Tetragonal Sn2GeSiAs4 from first principles

This crystal was built from Zn2GeSiAs4 (I-42m) by replacing Zn by Cd, then replacing Cd by Sn.

How was it computed?
Structure relaxed by r2SCAN in our DFT code. Relaxed separately: PBEsol (our DFT code), the machine-learned potential PET-MAD-S 1.6 and BEEF-vdW (VASP).

Computing times, on virtual CPUs of a shared AMD EPYC server
Method | k-points | One run
r2SCAN (our DFT code) | 9×9×9 | 2.6 min on 1 CPU
PBEsol (our DFT code) | 9×9×9 | 1.7 min on 1 CPU
BEEF-vdW (VASP) | 9×9×9 | not given
r2SCAN+SOC (our DFT code) | 9×9×9 | 2.1 min on 4 CPUs
HSE06 (our DFT code) | 9×9×9 | 72 s on 16 CPUs
PET-MAD-S 1.6 | n/a | under 1 s on 1 CPU
One run is the wall time to compute the 8-atom cell from scratch, at fixed geometry with those k-points, plus any analysis of its bands, orbitals and charges, which differs between methods.

The cell's proportions changed by 63% as it relaxed. A machine-learned potential finds that this structure, once disturbed, distorts and gains at least 75 meV per atom. BEEF-vdW is a GGA with nonlocal correlation for dispersion forces, fitted with surface chemistry in mind. The density of states is a broadened average over interpolated bands, and can be 20% or more from the value at the Fermi level itself.

Where are the atoms?
{"space_group": "I-42m (No. 121)", "abc_angstrom": [6.598, 6.598, 9.405], "angles": [90, 90, 90], "sites": [["Si", "2b", 0, 0, 0.5], ["Sn", "4d", 0, 0.5, 0.25], ["Ge", "2a", 0, 0, 0], ["As", "8i", 0.2651, 0.2651, 0.104]]}

What is known of its stability?
At 0 K, r2SCAN finds no imaginary vibration at the zone centre, though PBEsol finds it unstable against strain. In r2SCAN it is unstable against its elements.

What does the calculation predict?
Method | Formation energy (eV/atom) | Volume per atom (Å³) | Density of states at E_F (states/eV per atom) | Highest phonon at Γ (cm⁻¹)
r2SCAN | 0.162 | 25.59 | 0.36 | 334
PBEsol | 0.149 | 24.23 | 0.36 | 337
PET-MAD-S 1.6 | 0.194 | 26.11 | n/a | 338
BEEF-vdW | 0.158 | 27.76 | 0.45 | n/a

It has no band gap in r2SCAN. It has none in HSE06 either.